BaCaO20 (I4/mmm)

BaCaO20 was modelled from BaO10 (P4/mmm) by replacing 50% of the Ba by Ca in an ordered pattern.

How was it computed?
r2SCAN+D3(BJ): meta-GGA DFT (VASP), gave the structure
rev-vdW-DF2: plane-wave DFT (VASP), relaxed for itself

Computing times, on virtual CPUs of a shared Intel Xeon server
Method | k-points | One run
r2SCAN+D3(BJ) (VASP) | 5×5×5 | not given
r2SCAN+D3(BJ) (GPAW) | 5×5×5 | 32 min on 8 CPUs
rev-vdW-DF2 (VASP) | 5×5×5 | not given
One run is the wall time to compute the 22-atom cell from scratch, at fixed geometry with those k-points, plus any analysis of its bands, orbitals and charges, which differs between methods.

A machine-learned potential finds that this structure, once disturbed, distorts and gains at least 12 meV per atom. The density of states is a broadened average over interpolated bands, and can be 20% or more from the value at the Fermi level itself.

Where are the atoms?
The crystal is tetragonal (I4/mmm). Its primitive cell in extended XYZ format, in Å:
22
Lattice="5.7709 0 5.0112 0 5.7709 5.0112 0 -5.7709 5.0112" pbc="T T T"
O 2.885 -2.885 5.628
O 2.885 2.885 5.628
O 2.885 -2.885 9.406
O 2.885 2.885 9.406
O 2.071 0 11.121
O 2.45 0 6.015
O 3.7 0 3.912
O 3.321 0 9.019
O 0 -3.7 6.11
O 0 2.45 6.015
O 0 3.7 3.912
O 0 -2.45 4.008
O 3.321 0 11.026
O 3.7 0 6.11
O 2.45 0 4.008
O 2.071 0 8.924
O 0 -2.45 6.015
O 0 3.7 6.11
O 0 2.45 4.008
O 0 -3.7 3.912
Ca 0 0 0
Ba 0 0 5.011

What does the calculation predict?
Formation energy (eV/atom): r2SCAN+D3(BJ) gives −0.281, rev-vdW-DF2 gives −0.467
Volume per atom (Å³): r2SCAN+D3(BJ) gives 15.17, rev-vdW-DF2 gives 15.31
Density of states within 0.4 eV of E_F (states/eV per atom): r2SCAN+D3(BJ) gives 0.82, rev-vdW-DF2 gives 0.87

It has no band gap in r2SCAN+D3(BJ), and the states at the Fermi level are mainly O p. The hybrid HSE06+D3(BJ) in the program VASP has no result, as it failed a test of convergence.